Relaxed structures: HfW2TiO8

Biaxial strain was applied to HfW2TiO8 in the (001) plane. Positive strain is tensile. Indices refer to the conventional cell of the ordered crystal (Cmm2). On the tetragonal axes of the simpler crystal in which Ti and Hf aren't told apart, (001) is of the type {001}. The atoms and the rest of the lattice relaxed, so that the only stress is the imposed one.

HfW2TiO8 (Cmm2), -1.5% biaxial strain in the (001) plane, relaxed in PBE (VASP):
{"group": "Cmm2", "cell": {"a": 6.755, "b": 6.776, "c": 6.035}, "sites": [["Hf", "2b", 0, 0.5, 0.0009], ["O", "4d", 0.1925, 0, 0.0028], ["O", "4d", 0.214, 0, 0.4795], ["O", "4e", 0, 0.2911, 0.7434], ["O", "4e", 0, 0.2916, 0.2698], ["Ti", "2a", 0, 0, 0.7374], ["W", "2a", 0, 0, 0.2591], ["W", "2b", 0, 0.5, 0.5116]]}

HfW2TiO8 (Cmm2), -0.75% biaxial strain in the (001) plane, relaxed in PBE (VASP):
{"group": "Cmm2", "cell": {"a": 6.807, "b": 6.827, "c": 5.981}, "sites": [["Hf", "2b", 0, 0.5, 0.0002], ["O", "4d", 0.1934, 0, 0.0032], ["O", "4d", 0.2157, 0, 0.4794], ["O", "4e", 0, 0.2892, 0.2705], ["O", "4e", 0, 0.29, 0.7427], ["Ti", "2a", 0, 0, 0.7379], ["W", "2a", 0, 0, 0.2595], ["W", "2b", 0, 0.5, 0.5108]]}

HfW2TiO8 (Cmm2), +0.75% biaxial strain in the (001) plane, relaxed in PBE (VASP):
{"group": "Cmm2", "cell": {"a": 6.91, "b": 6.93, "c": 5.884}, "sites": [["Hf", "2b", 0, 0.5, 0.0008], ["O", "4d", 0.1947, 0, 0.9961], ["O", "4d", 0.2189, 0, 0.5207], ["O", "4e", 0, 0.285, 0.7287], ["O", "4e", 0, 0.2887, 0.2584], ["Ti", "2a", 0, 0, 0.2609], ["W", "2a", 0, 0, 0.7393], ["W", "2b", 0, 0.5, 0.4909]]}

HfW2TiO8 (Cmm2), +1.5% biaxial strain in the (001) plane, relaxed in PBE (VASP):
{"group": "Cmm2", "cell": {"a": 6.961, "b": 6.982, "c": 5.842}, "sites": [["Hf", "2b", 0, 0.5, 0.999], ["O", "4d", 0.195, 0, 0.0041], ["O", "4d", 0.2204, 0, 0.4793], ["O", "4e", 0, 0.2832, 0.2714], ["O", "4e", 0, 0.2884, 0.7412], ["Ti", "2a", 0, 0, 0.7397], ["W", "2a", 0, 0, 0.2612], ["W", "2b", 0, 0.5, 0.5082]]}

HfW2TiO8 (Cmm2), +1.5% biaxial strain in the (001) plane, other dimensions held, relaxed in PBE (VASP):
{"group": "Cmm2", "cell": {"a": 6.961, "b": 6.982, "c": 5.931}, "sites": [["Hf", "2b", 0, 0.5, 0.9987], ["O", "4d", 0.194, 0, 0.0047], ["O", "4d", 0.2191, 0, 0.4787], ["O", "4e", 0, 0.285, 0.2714], ["O", "4e", 0, 0.2904, 0.7413], ["Ti", "2a", 0, 0, 0.7398], ["W", "2a", 0, 0, 0.2616], ["W", "2b", 0, 0.5, 0.5078]]}
